Relaxed structures: TaRu3

The crystal structure of TaRu3 was changed from Pm-3m to P63/mmc or R-3m. The composition was held, and the atoms and the lattice relaxed within each structure's symmetry.

TaRu3 (P63/mmc), relaxed in PBE (VASP):
{"group": "P6_3/mmc", "cell": {"a": 5.588, "c": 4.382}, "sites": [["Ru", "6h", 0.1663, 0.3327, 0.75], ["Ta", "2c", "1/3", "2/3", 0.25]]}

TaRu3 (R-3m), relaxed in PBE (VASP):
{"group": "R-3m", "cell": {"a": 5.553, "c": 19.951}, "sites": [["Ru", "9e", 0, 0.5, 0], ["Ru", "18h", 0.0001, 0.5001, 0.779], ["Ta", "3a", 0, 0, 0], ["Ta", "6c", 0, 0, 0.225]]}
